Relaxed structures: Ca4YSe5

Films of Ca4YSe5 were cut with (100) or (110) faces. Each has the bulk's composition, and bare surfaces. Indices refer to the conventional cell of the ordered crystal (I4/m). On the cubic axes of the simpler crystal in which Ca and Y aren't told apart, (100) is of the type {310} and (110) is of the type {210}. The in-plane lattice was held at the bulk's, and all atoms relaxed.

Ca4YSe5 (I4/m), relaxed in PBEsol:
{"group": "I4/m", "cell": {"a": 9.193, "c": 5.808}, "sites": [["Ca", "8h", 0.0986, 0.6995, 0.5], ["Se", "2b", 0, 0, 0.5], ["Se", "8h", 0.0989, 0.7043, 0], ["Y", "2a", 0, 0, 0]]}

Ca4YSe5 (I4/m), relaxed in r2SCAN+rVV10:
{"group": "I4/m", "cell": {"a": 9.262, "c": 5.852}, "sites": [["Ca", "8h", 0.0986, 0.6995, 0.5], ["Se", "2b", 0, 0, 0.5], ["Se", "8h", 0.0989, 0.7041, 0], ["Y", "2a", 0, 0, 0]]}

The (100) surface of Ca4YSe5 (I4/m), 9.2 Å film, relaxed in r2SCAN:
20
Lattice="9.304 0 0 0 5.8771 0 0 0 21.3533" pbc="T T F"
Se 8.524 0 6.365
Ca 8.624 2.939 6.603
Se 2.033 2.939 7.367
Ca 1.879 0 7.472
Se 4.64 0 8.328
Y 4.576 2.939 8.577
Ca 7.431 0 9.11
Se 7.383 2.939 9.231
Se 0.925 0 10.169
Ca 0.923 2.939 10.207
Ca 3.729 0 11.146
Se 3.727 2.939 11.184
Se 6.573 0 12.123
Ca 6.525 2.939 12.243
Y 0.076 0 12.776
Se 0.012 2.939 13.025
Ca 2.773 2.939 13.882
Se 2.619 0 13.987
Ca 5.332 0 14.75
Se 5.432 2.939 14.989

The (100) surface of Ca4YSe5 (I4/m), 9.2 Å film, relaxed in PBEsol:
20
Lattice="9.1934 0 0 0 5.808 0 0 0 21.3533" pbc="T T F"
Se 8.404 0 6.415
Ca 8.51 2.904 6.655
Se 2.007 2.904 7.398
Ca 1.852 0 7.504
Se 4.584 0 8.35
Y 4.522 2.904 8.605
Ca 7.342 0 9.145
Se 7.294 2.904 9.258
Se 0.919 0 10.171
Ca 0.912 2.904 10.208
Ca 3.685 0 11.145
Se 3.678 2.904 11.183
Se 6.496 0 12.095
Ca 6.448 2.904 12.208
Y 0.075 0 12.748
Se 0.012 2.904 13.003
Ca 2.745 2.904 13.849
Se 2.59 0 13.955
Ca 5.28 0 14.699
Se 5.386 2.904 14.938

The (110) surface of Ca4YSe5 (I4/m), 13.0 Å film, relaxed in r2SCAN:
20
Lattice="5.8771 0 0 -2.9385 6.5789 0 0 0 24.6905" pbc="T T F"
Se 2.939 1.35 6.415
Ca 0 1.505 6.615
Se 0 4.03 7.745
Ca 2.939 3.847 7.865
Y 2.939 0.018 9
Se 2.939 6.564 9.007
Ca 0 2.629 10.407
Se 2.939 2.581 10.398
Se 0 5.296 11.635
Ca 2.939 5.268 11.673
Ca 2.939 1.311 13.018
Se 0 1.283 13.055
Ca 0 3.949 14.284
Se 2.939 3.998 14.292
Se 2.939 0.015 15.683
Y 2.939 6.561 15.69
Ca 2.939 2.732 16.826
Se 0 2.549 16.946
Ca 0 5.074 18.075
Se 2.939 5.229 18.276

The (110) surface of Ca4YSe5 (I4/m), 13.0 Å film, relaxed in PBEsol:
20
Lattice="5.808 0 0 -2.904 6.5007 0 0 0 24.6905" pbc="T T F"
Se 2.904 1.319 6.481
Ca 0 1.477 6.679
Se 0 3.985 7.787
Ca 2.904 3.8 7.911
Y 2.904 0.017 9.05
Se 2.904 6.484 9.051
Ca 0 2.598 10.426
Se 2.904 2.553 10.421
Se 0 5.232 11.647
Ca 2.904 5.205 11.682
Se 0 1.269 13.043
Ca 2.904 1.296 13.008
Ca 0 3.902 14.264
Se 2.904 3.948 14.27
Se 2.904 0.017 15.639
Y 2.904 6.484 15.64
Ca 2.904 2.7 16.78
Se 0 2.515 16.904
Ca 0 5.024 18.012
Se 2.904 5.181 18.21

The (110) surface of Ca4YSe5 (I4/m), 13.0 Å film, relaxed in r2SCAN+rVV10:
20
Lattice="5.8516 0 0 -2.9258 6.5492 0 0 0 24.6905" pbc="T T F"
Se 2.926 1.334 6.432
Ca 0 1.488 6.626
Se 0 4.009 7.758
Ca 2.926 3.832 7.874
Y 2.926 0.016 9.02
Se 2.926 6.534 9.024
Ca 0 2.617 10.413
Se 2.926 2.573 10.405
Se 0 5.271 11.642
Ca 2.926 5.243 11.676
Se 0 1.278 13.049
Ca 2.926 1.306 13.014
Ca 0 3.932 14.278
Se 2.926 3.977 14.286
Se 2.926 0.015 15.666
Y 2.926 6.533 15.671
Ca 2.926 2.717 16.817
Se 0 2.54 16.932
Ca 0 5.061 18.065
Se 2.926 5.215 18.259
